Orthorhombic Fe2ZnB2 from first principles

This crystal was built from Fe2AlB2 (Cmmm) by replacing Al by Zn.

How was it computed?
PBE: plane-wave DFT (GPAW), gave the structure
MACE-MPA-0: machine-learned potential, relaxed for itself
r2SCAN: meta-GGA DFT (VASP), at the PBE geometry

Computing times, on virtual CPUs of a shared server
Method | k-points | One run
PBE (GPAW) | 14×13×13 | 3.2 min on 8 CPUs
r2SCAN (VASP) | 14×13×13 | not given
MACE-MPA-0 | n/a | under 1 s on 1 CPU
One run is the wall time to compute the 5-atom cell from scratch, at fixed geometry with those k-points, plus any analysis of its bands, orbitals and charges, which differs between methods.

The density of states is a broadened average over interpolated bands, and can be 20% or more from the value at the Fermi level itself. Bulk Fe2ZnB2 was computed with parallel spins. At its relaxed geometry under PBE, one antiparallel start ends about 100 meV per magnetic atom higher, and no other order was tried.

Where are the atoms?
data_Fe2ZnB2
_symmetry_space_group_name_H-M 'Cmmm'
_symmetry_Int_Tables_number 65
_cell_length_a 2.911
_cell_length_b 11.137
_cell_length_c 2.863
_cell_angle_alpha 90
_cell_angle_beta 90
_cell_angle_gamma 90
loop_
_atom_site_label
_atom_site_fract_x
_atom_site_fract_y
_atom_site_fract_z
B1 0 0.2051 0
Zn1 0 0 0
Fe1 0 0.347 0.5

What does the calculation predict?
Property | PBE | MACE-MPA-0 | r2SCAN
Formation energy (eV/atom) | −0.232 | −0.277 | n/a
Spin moment per atom (μB) | 0.42 | n/a | 0.58
Volume per atom (Å³) | 9.28 | 9.12 | n/a
Bulk modulus (GPa) | n/a | 182 | n/a
Density of states at E_F (states/eV per atom) | 0.38 | n/a | 0.56

It has no band gap in PBE, and the states at the Fermi level are mainly Fe d.

What is known of its stability?
At 0 K, MACE-MPA-0 finds no imaginary vibration in a supercell of 20 atoms.